Orthorhombic K2Au4AsPSe8 from first principles

K2Au4AsPSe8 was derived from KAu2PSe4 (I222) by replacing 50% of the P by As in an ordered pattern.

Structure relaxed by r2SCAN in the program VASP. Also run on that structure: the hybrid HSE06 (VASP). Relaxed separately: PBEsol (VASP).

Computing times, on virtual CPUs of a shared Intel Xeon server
Method | k-points | One run
r2SCAN (VASP) | 4×3×3 | not given
PBEsol (VASP) | 4×3×3 | not given
r2SCAN+D3(BJ) (GPAW) | 4×3×3 | 9.7 min on 6 CPUs
TASK (VASP) | 4×3×3 | not given
PBE0 (VASP) | 2×2×2 | not given
HSE06 (VASP) | 2×2×2 | not given
One run is the wall time to compute the 16-atom cell from scratch, at fixed geometry with those k-points, plus any analysis of its bands, orbitals and charges, which differs between methods.

The formation energy's elemental references include orthorhombic P. Optical values are for the mean permittivity over polarisations, from direct transitions, broadened by 0.1 eV or more, and lack excitons, local fields and phonons. They have a k-mesh of their own (6×4×4), which can leave them a few per cent off. For HSE06 they come from the transitions of r2SCAN, all moved by the difference between the direct gaps, which can jump by a few tenths of an eV where that gap changes its k-point or its bands. The onset of absorption is not the band gap. In tests on known crystals, it was typically 23% too low in PBEsol and 8% too low in r2SCAN, but 9% too high with the hybrid HSE06. In tests on transparent crystals, the index at 589 nm was typically 11% too high in PBEsol and 6% too high in r2SCAN, and 3 or 4% off with the hybrid HSE06.

Property | r2SCAN | HSE06 | PBEsol
Band gap (eV) | 0.83 | 1.36 | 0.19
Formation energy (eV/atom) | −0.407 | n/a | −0.285
Volume per atom (Å³) | 28.98 | n/a | 27.35
Onset of strong absorption (10 per μm), in eV | 2.25 | 2.58 | 1.67
Reflectance at 589 nm (%) | 26.1 | 23.7 | 32.3
Refractive index at 589 nm | 3.03 | 2.87 | 3.41

In r2SCAN the valence edge is mainly Au d, Au s and Se p. PBE0 typically makes a semiconductor's gap 0.5 eV too wide. The hybrid PBE0 in the program VASP disagrees on the band gap, giving 2.01 eV.

At 0 K, PBEsol finds a vibration that is very soft or unstable.

The crystal is orthorhombic (P222). Its primitive cell in POSCAR format:
K2Au4AsPSe8
1.0
-6.4889 0 0
0 -8.2954 0
0 0 8.613
As P K Se Au
1 1 2 8 4
Direct
0 0 0.5
0.5 0.5 0
0 0 0
0.5 0.5 0.5
0.8023 0.8284 0.3391
0.3113 0.3361 0.8495
0.6887 0.6639 0.8495
0.1977 0.1716 0.3391
0.8023 0.1716 0.6609
0.3113 0.6639 0.1505
0.6887 0.3361 0.1505
0.1977 0.8284 0.6609
0 0.5 0.1714
0.5 0 0.6758
0.5 0 0.3242
0 0.5 0.8286